Relaxed structures: Cd4Zn3Te7

One point defect at a time was put into Cd4Zn3Te7: Zn vacancy (site 3 of 3); Cd vacancy (site 3 of 4); Cu interstitial. The perfect cell has 28 atoms. Its lattice was held, and the atoms relaxed.

Cd4Zn3Te7 (Imm2), relaxed in r2SCAN:
{"group": "Imm2", "cell": {"a": 4.491, "b": 4.491, "c": 44.833}, "sites": [["Cd", "2a", 0, 0, 0.139], ["Cd", "2a", 0, 0, 0.2912], ["Cd", "2a", 0, 0, 0.7151], ["Cd", "2a", 0, 0, 0.9977], ["Te", "2b", 0, 0.5, 0.0358], ["Te", "2b", 0, 0.5, 0.177], ["Te", "2b", 0, 0.5, 0.3294], ["Te", "2b", 0, 0.5, 0.4595], ["Te", "2b", 0, 0.5, 0.6008], ["Te", "2b", 0, 0.5, 0.7531], ["Te", "2b", 0, 0.5, 0.8944], ["Zn", "2a", 0, 0, 0.4271], ["Zn", "2a", 0, 0, 0.5683], ["Zn", "2a", 0, 0, 0.8618]]}

A neutral Zn vacancy (site 3 of 3) in Cd4Zn3Te7 (Imm2), 28-atom cell, spin-polarized, relaxed in r2SCAN:
27
Lattice="-4.4906 4.4906 0 -4.4906 -4.4906 0 -2.2453 -2.2453 22.4164" pbc="T T T"
Cd -4.491 -4.491 0.032
Cd -4.491 0 0.032
Te -6.736 0.038 1.73
Te -2.245 -0.038 1.73
Zn -6.736 -2.245 3.1
Te -4.421 -2.245 4.386
Te -4.56 2.245 4.386
Cd -4.491 -4.491 6.091
Cd -4.491 0 6.092
Te -6.736 -0.008 7.851
Te -2.245 0.008 7.851
Cd -6.736 -2.245 9.585
Cd -2.245 -2.245 9.564
Te -8.986 -2.246 11.309
Te -4.486 -2.245 11.309
Cd -4.491 -4.491 13.033
Cd -4.491 0 13.033
Te -6.736 -4.49 14.767
Te -6.736 0 14.767
Zn -6.736 -2.245 16.241
Zn -2.245 -2.245 16.241
Te -8.981 -2.245 17.72
Te -4.491 -2.246 17.72
Zn -4.491 -4.491 19.213
Zn -4.491 0 19.21
Te -6.738 -4.491 20.678
Te -6.734 0 20.678

A neutral Zn vacancy (site 3 of 3) in Cd4Zn3Te7 (Imm2), 28-atom cell, spin-polarized, relaxed in PBEsol:
27
Lattice="-4.4538 4.4538 0 -4.4538 -4.4538 0 -2.2269 -2.2269 22.1535" pbc="T T T"
Cd -4.454 -4.454 0.073
Cd -4.454 0 0.073
Te -2.227 -0.094 1.77
Te -6.681 0.094 1.77
Zn -6.681 -2.227 3.057
Te -4.338 -2.227 4.286
Te -4.569 2.227 4.286
Cd -4.454 -4.454 5.986
Cd -4.454 0 5.985
Te -6.68 -0.015 7.725
Te -2.227 0.015 7.725
Cd -2.227 -2.227 9.417
Cd -6.681 -2.227 9.457
Te -8.918 -2.226 11.155
Te -4.444 -2.227 11.155
Cd -4.454 -4.454 12.867
Cd -4.454 0 12.866
Te -6.681 -4.453 14.585
Te -6.68 -0.001 14.585
Zn -6.681 -2.227 16.055
Zn -2.227 -2.227 16.053
Te -8.908 -2.224 17.528
Te -4.453 -2.229 17.528
Zn -4.454 -4.454 19.021
Zn -4.454 0 19.006
Te -6.688 -4.454 20.477
Te -6.674 0 20.477

A neutral Cd vacancy (site 3 of 4) in Cd4Zn3Te7 (Imm2), 28-atom cell, relaxed in r2SCAN:
27
Lattice="-4.4906 4.4906 0 -4.4906 -4.4906 0 -2.2453 -2.2453 22.4164" pbc="T T T"
Te -6.737 0.005 1.665
Te -2.244 -0.005 1.665
Zn -6.736 -2.245 3.15
Zn -2.245 -2.245 3.175
Te -4.503 -2.244 4.638
Te -4.478 2.244 4.638
Cd -4.491 -4.491 6.423
Cd -4.491 0 6.429
Te -2.244 -0.182 8.125
Te -6.738 0.182 8.125
Cd -6.736 -2.245 9.63
Te -4.318 -2.244 11.157
Te -4.663 2.244 11.157
Cd -4.491 -4.491 12.857
Cd -4.491 0 12.861
Te -6.735 -4.479 14.65
Te -6.737 -0.012 14.65
Zn -6.736 -2.245 16.134
Zn -2.245 -2.245 16.112
Te -8.985 -2.245 17.627
Te -4.487 -2.245 17.627
Zn -4.491 -4.491 19.115
Zn -4.491 0 19.114
Te -6.737 -4.489 20.598
Te -6.735 -0.001 20.598
Cd -6.736 -2.245 22.345
Cd -2.245 -2.245 22.341

A neutral Cd vacancy (site 3 of 4) in Cd4Zn3Te7 (Imm2), 28-atom cell, relaxed in PBEsol:
27
Lattice="-4.4538 4.4538 0 -4.4538 -4.4538 0 -2.2269 -2.2269 22.1535" pbc="T T T"
Te -6.682 0.007 1.667
Te -2.226 -0.007 1.667
Zn -6.681 -2.227 3.14
Zn -2.227 -2.227 3.175
Te -4.47 -2.226 4.632
Te -4.438 2.226 4.632
Cd -4.454 -4.454 6.4
Cd -4.454 0 6.403
Te -2.226 -0.233 8.097
Te -6.681 0.233 8.097
Cd -6.681 -2.227 9.521
Te -4.226 -2.226 10.957
Te -4.682 2.226 10.957
Cd -4.454 -4.454 12.654
Cd -4.454 0 12.656
Te -6.68 -4.438 14.426
Te -6.681 -0.016 14.426
Zn -6.681 -2.227 15.914
Zn -2.227 -2.227 15.883
Te -8.913 -2.227 17.398
Te -4.448 -2.227 17.398
Zn -4.454 -4.454 18.883
Zn -4.454 0 18.882
Te -6.682 -4.452 20.362
Te -6.68 -0.002 20.362
Cd -6.681 -2.227 22.095
Cd -2.227 -2.227 22.091

A neutral Cu interstitial in Cd4Zn3Te7 (Imm2), 28-atom cell, spin-polarized, relaxed in r2SCAN:
29
Lattice="-4.4906 4.4906 0 -4.4906 -4.4906 0 -2.2453 -2.2453 22.4164" pbc="T T T"
Cd -8.852 0.077 0.078
Te -6.435 0.077 1.474
Te -2.107 0.077 1.765
Zn -6.612 -2.068 3.055
Zn -6.61 2.223 3.055
Te -4.372 -2.178 4.507
Te -4.371 2.333 4.51
Cd -4.458 -4.412 6.216
Cd -4.389 0.076 6.193
Te -6.673 0.078 7.879
Te -2.193 0.077 7.939
Cd -2.255 -2.192 9.598
Cd -6.76 -2.144 9.595
Te -9.004 -2.167 11.312
Te -4.516 -2.169 11.293
Cd -4.601 -4.403 12.99
Cd -4.59 0.067 12.988
Te -6.846 -4.419 14.708
Te -6.845 0.084 14.7
Zn -6.934 -2.165 16.121
Zn -2.357 -2.171 16.156
Te -9.122 -2.168 17.644
Te -4.663 -2.168 17.558
Zn -4.788 -4.423 19.107
Zn -4.787 0.087 19.107
Cu -4.104 -2.168 20.236
Te -6.984 -4.515 20.573
Te -6.984 0.179 20.572
Cd -6.203 -2.168 22.048

A neutral Cu interstitial in Cd4Zn3Te7 (Imm2), 28-atom cell, spin-polarized, relaxed in PBEsol:
29
Lattice="-4.4538 4.4538 0 -4.4538 -4.4538 0 -2.2269 -2.2269 22.1535" pbc="T T T"
Cd -8.795 0.077 0.061
Te -6.401 0.077 1.451
Te -2.107 0.077 1.729
Zn -6.576 -2.054 3.017
Zn -6.574 2.208 3.017
Te -4.352 -2.163 4.45
Te -4.352 2.316 4.453
Cd -4.428 -4.375 6.147
Cd -4.362 0.075 6.118
Te -6.622 0.078 7.782
Te -2.183 0.076 7.842
Cd -2.234 -2.174 9.484
Cd -6.701 -2.127 9.479
Te -4.475 -2.151 11.156
Te -8.926 -2.149 11.173
Cd -4.547 -4.368 12.831
Cd -4.536 0.067 12.83
Te -6.773 -4.384 14.531
Te -6.773 0.085 14.522
Zn -6.853 -2.147 15.926
Zn -2.32 -2.153 15.964
Te -9.026 -2.15 17.436
Te -4.604 -2.15 17.36
Zn -4.726 -4.388 18.879
Zn -4.724 0.088 18.879
Cu -4.093 -2.15 20.043
Te -6.909 -4.468 20.34
Te -6.91 0.168 20.339
Cd -6.228 -2.15 21.831
